Relaxed structures: Ti2Zn3Al3

One point defect at a time was put into Ti2Zn3Al3: Al vacancy (site 2 of 3); Zn vacancy (next to 6 Al, 4 Ti and 2 Zn). The perfect cell has 32 atoms. Its lattice was held, and the atoms relaxed.

A neutral Al vacancy (site 2 of 3) in Ti2Zn3Al3 (Pmmm), 32-atom cell, relaxed in r2SCAN (VASP):
{"group": "Fmmm", "cell": {"a": 7.883, "b": 15.469, "c": 15.644}, "sites": [["Al", "4a", 0, 0, 0], ["Al", "8c", 0, 0.25, 0.25], ["Al", "8h", 0, 0.2484, 0.5], ["Al", "8i", 0, 0, 0.2498], ["Al", "16n", 0.2443, 0, 0.3791], ["Ti", "16m", 0, 0.1235, 0.1247], ["Ti", "16m", 0, 0.1243, 0.3737], ["Zn", "16j", 0.25, 0.25, 0.1255], ["Zn", "16k", 0.25, 0.1253, 0.25], ["Zn", "16o", 0.2474, 0.1256, 0.5]]}

A neutral Al vacancy (site 2 of 3) in Ti2Zn3Al3 (Pmmm), 32-atom cell, relaxed in PBEsol (GPAW):
{"group": "Fmmm", "cell": {"a": 7.846, "b": 15.41, "c": 15.59}, "sites": [["Al", "4a", 0, 0, 0], ["Al", "8c", 0, 0.25, 0.25], ["Al", "8h", 0, 0.2489, 0.5], ["Al", "8i", 0, 0, 0.2498], ["Al", "16n", 0.2429, 0, 0.3799], ["Ti", "16m", 0, 0.1234, 0.1247], ["Ti", "16m", 0, 0.1249, 0.3738], ["Zn", "16j", 0.25, 0.25, 0.1256], ["Zn", "16k", 0.25, 0.1256, 0.25], ["Zn", "16o", 0.2468, 0.1261, 0.5]]}

A neutral Zn vacancy (next to 6 Al, 4 Ti and 2 Zn) in Ti2Zn3Al3 (Pmmm), 32-atom cell, relaxed in r2SCAN (VASP):
{"group": "Fmm2", "cell": {"a": 7.883, "b": 15.644, "c": 15.469}, "sites": [["Al", "8b", 0.25, 0.25, 0.1256], ["Al", "8b", 0.25, 0.25, 0.3745], ["Al", "8c", 0, 0.1233, 0.377], ["Al", "8c", 0, 0.125, 0.8744], ["Al", "8d", 0.2443, 0, 0.6228], ["Al", "8d", 0.2473, 0, 0.3772], ["Ti", "16e", 0.2459, 0.1261, 0.9991], ["Ti", "16e", 0.2499, 0.1242, 0.7509], ["Zn", "4a", 0, 0, 0.0009], ["Zn", "4a", 0, 0, 0.2472], ["Zn", "4a", 0, 0, 0.7499], ["Zn", "8c", 0, 0.1241, 0.6232], ["Zn", "8c", 0, 0.1252, 0.1254], ["Zn", "8c", 0, 0.2468, 0.5007], ["Zn", "8c", 0, 0.2497, 0.2495]]}

A neutral Zn vacancy (next to 6 Al, 4 Ti and 2 Zn) in Ti2Zn3Al3 (Pmmm), 32-atom cell, relaxed in PBEsol (GPAW):
{"group": "Fmm2", "cell": {"a": 7.846, "b": 15.59, "c": 15.41}, "sites": [["Al", "8b", 0.25, 0.25, 0.1257], ["Al", "8b", 0.25, 0.25, 0.3744], ["Al", "8c", 0, 0.1231, 0.3773], ["Al", "8c", 0, 0.1249, 0.8744], ["Al", "8d", 0.2429, 0, 0.6222], ["Al", "8d", 0.2468, 0, 0.3776], ["Ti", "16e", 0.2457, 0.1264, 0.9992], ["Ti", "16e", 0.2499, 0.1241, 0.7508], ["Zn", "4a", 0, 0, 0.0016], ["Zn", "4a", 0, 0, 0.2465], ["Zn", "4a", 0, 0, 0.7497], ["Zn", "8c", 0, 0.1241, 0.623], ["Zn", "8c", 0, 0.125, 0.1255], ["Zn", "8c", 0, 0.2471, 0.5013], ["Zn", "8c", 0, 0.2496, 0.249]]}
